Relaxed structures: ZnSnO3

In ZnSnO3, one Zn atom in 8 was replaced by Be, C or Rh. All runs used one cell of 40 atoms, in which the atoms and the lattice relaxed.

ZnSnO3 (R-3), relaxed in PBE0:
{"group": "R-3", "cell": {"a": 5.292, "c": 14.108}, "sites": [["O", "18f", 0.0088, 0.3071, 0.2526], ["Sn", "6c", 0, 0, 0.3497], ["Zn", "6c", 0, 0, 0.1348]]}

Be substituting for Zn in ZnSnO3 (R-3), 1 in 8, relaxed in r2SCAN:
{"group": "R3", "cell": {"a": 10.541, "c": 14.143}, "sites": [["Be", "3a", 0, 0, 0.9121], ["O", "9b", 0.0054, 0.3487, 0.7452], ["O", "9b", 0.0149, 0.829, 0.0836], ["O", "9b", 0.0193, 0.6779, 0.5821], ["O", "9b", 0.0215, 0.185, 0.5817], ["O", "9b", 0.1549, 0.0037, 0.2514], ["O", "9b", 0.1565, 0.156, 0.7407], ["O", "9b", 0.1583, 0.0104, 0.924], ["O", "9b", 0.1712, 0.6857, 0.08], ["Sn", "3a", 0, 0, 0.3493], ["Sn", "3a", 0, 0, 0.6522], ["Sn", "9b", 0.002, 0.4999, 0.6496], ["Sn", "9b", 0.1644, 0.8297, 0.6814], ["Zn", "3a", 0, 0, 0.1372], ["Zn", "9b", 0.1657, 0.8304, 0.4661], ["Zn", "9b", 0.1659, 0.8306, 0.1973]]}

Be substituting for Zn in ZnSnO3 (R-3), 1 in 8, relaxed in PBEsol:
{"group": "R3", "cell": {"a": 10.558, "c": 14.104}, "sites": [["Be", "3a", 0, 0, 0.9115], ["O", "9b", 0.0048, 0.3487, 0.746], ["O", "9b", 0.0155, 0.8294, 0.0843], ["O", "9b", 0.0195, 0.6786, 0.5814], ["O", "9b", 0.0215, 0.1855, 0.581], ["O", "9b", 0.1544, 0.0033, 0.2507], ["O", "9b", 0.1558, 0.1554, 0.7418], ["O", "9b", 0.1586, 0.0109, 0.9234], ["O", "9b", 0.1708, 0.6858, 0.0806], ["Sn", "3a", 0, 0, 0.3498], ["Sn", "3a", 0, 0, 0.6518], ["Sn", "9b", 0.0021, 0.4999, 0.649], ["Sn", "9b", 0.1644, 0.8297, 0.6819], ["Zn", "3a", 0, 0, 0.1365], ["Zn", "9b", 0.1656, 0.8304, 0.4657], ["Zn", "9b", 0.1661, 0.8308, 0.1976]]}

Be substituting for Zn in ZnSnO3 (R-3), 1 in 8, relaxed in PBE0:
{"group": "R3", "cell": {"a": 10.527, "c": 14.212}, "sites": [["Be", "3a", 0, 0, 0.9149], ["O", "9b", 0.006, 0.3487, 0.7443], ["O", "9b", 0.0143, 0.8281, 0.0831], ["O", "9b", 0.0197, 0.6773, 0.5827], ["O", "9b", 0.0217, 0.1847, 0.5821], ["O", "9b", 0.1556, 0.0045, 0.2521], ["O", "9b", 0.1568, 0.1565, 0.7392], ["O", "9b", 0.1578, 0.0097, 0.9255], ["O", "9b", 0.172, 0.6858, 0.0792], ["Sn", "3a", 0, 0, 0.3486], ["Sn", "3a", 0, 0, 0.6524], ["Sn", "9b", 0.002, 0.5, 0.6504], ["Sn", "9b", 0.1645, 0.8297, 0.6807], ["Zn", "3a", 0, 0, 0.1369], ["Zn", "9b", 0.1654, 0.8302, 0.4653], ["Zn", "9b", 0.1657, 0.8305, 0.1978]]}

Be substituting for Zn in ZnSnO3 (R-3), 1 in 8, relaxed in HSE06:
{"group": "R3", "cell": {"a": 10.529, "c": 14.225}, "sites": [["Be", "3a", 0, 0, 0.9153], ["O", "9b", 0.006, 0.3487, 0.7442], ["O", "9b", 0.0143, 0.828, 0.0831], ["O", "9b", 0.0197, 0.6773, 0.5828], ["O", "9b", 0.0218, 0.1847, 0.5821], ["O", "9b", 0.1556, 0.0046, 0.2521], ["O", "9b", 0.1568, 0.1566, 0.7391], ["O", "9b", 0.1577, 0.0096, 0.9256], ["O", "9b", 0.1721, 0.6858, 0.0792], ["Sn", "3a", 0, 0, 0.3484], ["Sn", "3a", 0, 0, 0.6524], ["Sn", "9b", 0.002, 0.5001, 0.6505], ["Sn", "9b", 0.1645, 0.8297, 0.6806], ["Zn", "3a", 0, 0, 0.137], ["Zn", "9b", 0.1654, 0.8301, 0.4653], ["Zn", "9b", 0.1657, 0.8305, 0.1977]]}

C substituting for Zn in ZnSnO3 (R-3), 1 in 8, relaxed in r2SCAN:
{"group": "R3", "cell": {"a": 10.682, "c": 14.314}, "sites": [["C", "3a", 0, 0, 0.9241], ["O", "9b", 0.0038, 0.3137, 0.0738], ["O", "9b", 0.0116, 0.6673, 0.5855], ["O", "9b", 0.0148, 0.83, 0.0825], ["O", "9b", 0.0406, 0.2505, 0.5713], ["O", "9b", 0.1222, 0.0029, 0.9245], ["O", "9b", 0.1519, 0.0047, 0.2554], ["O", "9b", 0.1651, 0.1545, 0.7365], ["O", "9b", 0.1765, 0.6913, 0.0849], ["Sn", "3a", 0, 0, 0.3535], ["Sn", "3a", 0, 0, 0.643], ["Sn", "9b", 0.0024, 0.5132, 0.3483], ["Sn", "9b", 0.164, 0.3344, 0.9872], ["Zn", "3a", 0, 0, 0.1404], ["Zn", "9b", 0.0014, 0.499, 0.1278], ["Zn", "9b", 0.0016, 0.4995, 0.8688]]}

C substituting for Zn in ZnSnO3 (R-3), 1 in 8, relaxed in PBEsol:
{"group": "R3", "cell": {"a": 10.686, "c": 14.272}, "sites": [["C", "3a", 0, 0, 0.9239], ["O", "9b", 0.0037, 0.3146, 0.0748], ["O", "9b", 0.013, 0.6683, 0.5843], ["O", "9b", 0.0152, 0.8303, 0.0836], ["O", "9b", 0.0393, 0.2434, 0.5714], ["O", "9b", 0.1232, 0.0041, 0.9241], ["O", "9b", 0.1518, 0.0041, 0.2546], ["O", "9b", 0.1657, 0.1522, 0.7358], ["O", "9b", 0.1762, 0.6918, 0.0855], ["Sn", "3a", 0, 0, 0.3537], ["Sn", "3a", 0, 0, 0.639], ["Sn", "9b", 0.0038, 0.5143, 0.3494], ["Sn", "9b", 0.1637, 0.3339, 0.987], ["Zn", "3a", 0, 0, 0.14], ["Zn", "9b", 0.0017, 0.5005, 0.8692], ["Zn", "9b", 0.0022, 0.4997, 0.1279]]}

C substituting for Zn in ZnSnO3 (R-3), 1 in 8, relaxed in PBE0:
{"group": "R3", "cell": {"a": 10.678, "c": 14.428}, "sites": [["C", "3a", 0, 0, 0.926], ["O", "9b", 0.0001, 0.6771, 0.9204], ["O", "9b", 0.0036, 0.3135, 0.0716], ["O", "9b", 0.014, 0.8288, 0.0816], ["O", "9b", 0.0423, 0.2533, 0.5703], ["O", "9b", 0.121, 0.0017, 0.9264], ["O", "9b", 0.1529, 0.0063, 0.2559], ["O", "9b", 0.1652, 0.1572, 0.7367], ["O", "9b", 0.1775, 0.6908, 0.0836], ["Sn", "3a", 0, 0, 0.352], ["Sn", "3a", 0, 0, 0.6468], ["Sn", "9b", 0.0016, 0.5123, 0.3467], ["Sn", "9b", 0.1654, 0.3351, 0.9885], ["Zn", "3a", 0, 0, 0.1393], ["Zn", "9b", 0.0018, 0.4985, 0.8701], ["Zn", "9b", 0.0019, 0.4993, 0.1269]]}

C substituting for Zn in ZnSnO3 (R-3), 1 in 8, relaxed in HSE06:
{"group": "R3", "cell": {"a": 10.681, "c": 14.444}, "sites": [["C", "3a", 0, 0, 0.9261], ["O", "9b", 0.0001, 0.6771, 0.9205], ["O", "9b", 0.0036, 0.3136, 0.0714], ["O", "9b", 0.0139, 0.8287, 0.0816], ["O", "9b", 0.0424, 0.253, 0.5702], ["O", "9b", 0.121, 0.0017, 0.9265], ["O", "9b", 0.153, 0.0064, 0.2559], ["O", "9b", 0.1652, 0.1574, 0.7368], ["O", "9b", 0.1776, 0.6908, 0.0835], ["Sn", "3a", 0, 0, 0.3518], ["Sn", "3a", 0, 0, 0.6473], ["Sn", "9b", 0.0015, 0.5123, 0.3465], ["Sn", "9b", 0.1655, 0.3352, 0.9886], ["Zn", "3a", 0, 0, 0.1393], ["Zn", "9b", 0.0018, 0.4985, 0.8701], ["Zn", "9b", 0.002, 0.4994, 0.1269]]}

Rh substituting for Zn in ZnSnO3 (R-3), 1 in 8, relaxed in r2SCAN (doubtful: a missing or small moment may come from starting with too little spin, or none):
{"group": "R3", "cell": {"a": 10.641, "c": 14.067}, "sites": [["O", "9b", 0.0005, 0.8512, 0.7495], ["O", "9b", 0.0035, 0.3508, 0.7481], ["O", "9b", 0.0142, 0.8291, 0.0832], ["O", "9b", 0.0169, 0.6827, 0.5875], ["O", "9b", 0.0179, 0.1835, 0.5851], ["O", "9b", 0.1538, 0.0051, 0.2517], ["O", "9b", 0.1659, 0.4864, 0.5857], ["O", "9b", 0.1714, 0.6846, 0.082], ["Rh", "3a", 0, 0, 0.8481], ["Sn", "3a", 0, 0, 0.3494], ["Sn", "3a", 0, 0, 0.642], ["Sn", "9b", 0.0003, 0.5012, 0.6498], ["Sn", "9b", 0.167, 0.3346, 0.6853], ["Zn", "3a", 0, 0, 0.1341], ["Zn", "9b", 0.0033, 0.5018, 0.8648], ["Zn", "9b", 0.0057, 0.5019, 0.136]]}

Rh substituting for Zn in ZnSnO3 (R-3), 1 in 8, relaxed in PBEsol (doubtful: a missing or small moment may come from starting with too little spin, or none):
{"group": "R3", "cell": {"a": 10.659, "c": 14.013}, "sites": [["O", "9b", 0.0009, 0.6499, 0.254], ["O", "9b", 0.0028, 0.3512, 0.7483], ["O", "9b", 0.015, 0.8295, 0.0842], ["O", "9b", 0.0182, 0.1853, 0.5845], ["O", "9b", 0.1476, 0.1468, 0.7514], ["O", "9b", 0.1535, 0.0051, 0.2507], ["O", "9b", 0.169, 0.4892, 0.5845], ["O", "9b", 0.1709, 0.6849, 0.0826], ["Rh", "3a", 0, 0, 0.8474], ["Sn", "3a", 0, 0, 0.3499], ["Sn", "3a", 0, 0, 0.6401], ["Sn", "9b", 0.0007, 0.5018, 0.6487], ["Sn", "9b", 0.1669, 0.3346, 0.6866], ["Zn", "3a", 0, 0, 0.1339], ["Zn", "9b", 0.0037, 0.5018, 0.8646], ["Zn", "9b", 0.0063, 0.5022, 0.1361]]}

Rh substituting for Zn in ZnSnO3 (R-3), 1 in 8, relaxed in HSE06 (doubtful: a missing or small moment may come from starting with too little spin, or none):
{"group": "R3", "cell": {"a": 10.629, "c": 14.105}, "sites": [["O", "9b", 0.0014, 0.8532, 0.7505], ["O", "9b", 0.0047, 0.3514, 0.7469], ["O", "9b", 0.0135, 0.8278, 0.0831], ["O", "9b", 0.0167, 0.6828, 0.5887], ["O", "9b", 0.0187, 0.1842, 0.5856], ["O", "9b", 0.1548, 0.0064, 0.2522], ["O", "9b", 0.1685, 0.49, 0.5862], ["O", "9b", 0.172, 0.6849, 0.0812], ["Rh", "3a", 0, 0, 0.847], ["Sn", "3a", 0, 0, 0.3488], ["Sn", "3a", 0, 0, 0.6415], ["Sn", "9b", 0.0009, 0.5017, 0.6501], ["Sn", "9b", 0.1672, 0.3345, 0.6849], ["Zn", "3a", 0, 0, 0.1335], ["Zn", "9b", 0.004, 0.5022, 0.8649], ["Zn", "9b", 0.0062, 0.502, 0.1356]]}
